Relaxed structures: AlAs

One point defect at a time was put into AlAs: Al vacancy; As-on-Al antisite; As vacancy. The perfect cell has 32 atoms. Its lattice was held, and the atoms relaxed.

A neutral As vacancy in AlAs (F-43m), 32-atom cell, spin-polarized, relaxed in PBEsol (GPAW):
{"group": "I-43m", "cell": {"a": 11.37}, "sites": [["Al", "8c", 0.1117, 0.1117, 0.8883], ["Al", "24g", 0.1257, 0.3734, 0.6266], ["As", "6b", 0, 0, 0.5], ["As", "24g", 0.0006, 0.246, 0.754]]}
